Crystal record: OsRuAl4 (P21/c)

OsRuAl4 was built from RuAl2 (Fddd) by relaxing it anew from a structure of space group Pnma, then making a 2 + 2 superlattice of Ru and Os (010) planes.

Structure relaxed by r2SCAN in our DFT code. Relaxed separately: the hybrid HSE06 (our DFT code) and PBEsol (our DFT code).

Computing times, on virtual CPUs of a shared AMD EPYC server
Method | k-points | One run
r2SCAN (our DFT code) | 6×4×4 | 84 s on 2 CPUs
r2SCAN (VASP) | 6×4×4 | not given
PBEsol (our DFT code) | 6×4×4 | 1.7 min on 1 CPU
TASK (VASP) | 6×4×4 | not given
HSE06 (our DFT code) | 6×4×4 | 82 s on 8 CPUs
HSE12 (our DFT code) | 6×4×4 | 89 s on 8 CPUs
One run is the wall time to compute the 24-atom cell from scratch, at fixed geometry with those k-points, plus any analysis of its bands, orbitals and charges, which differs between methods.

HSE06 tends to make a metal's bands too wide and its moments too large, so a GGA is often nearer to measurement. The density of states is a broadened average over interpolated bands, and can be 20% or more from the value at the Fermi level itself.

data_OsRuAl4
_symmetry_space_group_name_H-M 'P21/c'
_symmetry_Int_Tables_number 14
_cell_length_a 8.3
_cell_length_b 7.962
_cell_length_c 5.047
_cell_angle_alpha 90
_cell_angle_beta 90.02
_cell_angle_gamma 90
loop_
_atom_site_label
_atom_site_fract_x
_atom_site_fract_y
_atom_site_fract_z
Al1 0.3742 0.2971 0.3791
Al2 0.1242 0.7976 0.1159
Al3 0.6257 0.4529 0.1504
Al4 0.1242 0.4518 0.1515
Os1 0.6238 0.1234 0.1515
Ru1 0.1263 0.1247 0.1506

Property | Method and value
Formation energy (eV/atom) | r2SCAN gives −0.589, HSE06 gives −0.660, PBEsol gives −0.507
Volume per atom (Å³) | r2SCAN gives 13.90, HSE06 gives 13.81, PBEsol gives 13.87
Bulk modulus (GPa) | PBEsol gives 182
Density of states within 0.4 eV of E_F (states/eV per atom) | r2SCAN gives 0.35, HSE06 gives 0.28, PBEsol gives 0.38
Shear modulus (GPa) | PBEsol gives 88
Debye temperature from elasticity (K) | PBEsol gives 459

It has no band gap in r2SCAN, and the states at the Fermi level are mainly Ru d and Os d. It has none in HSE06 or HSE12 either.

At 0 K, PBEsol finds no imaginary vibration at the zone centre.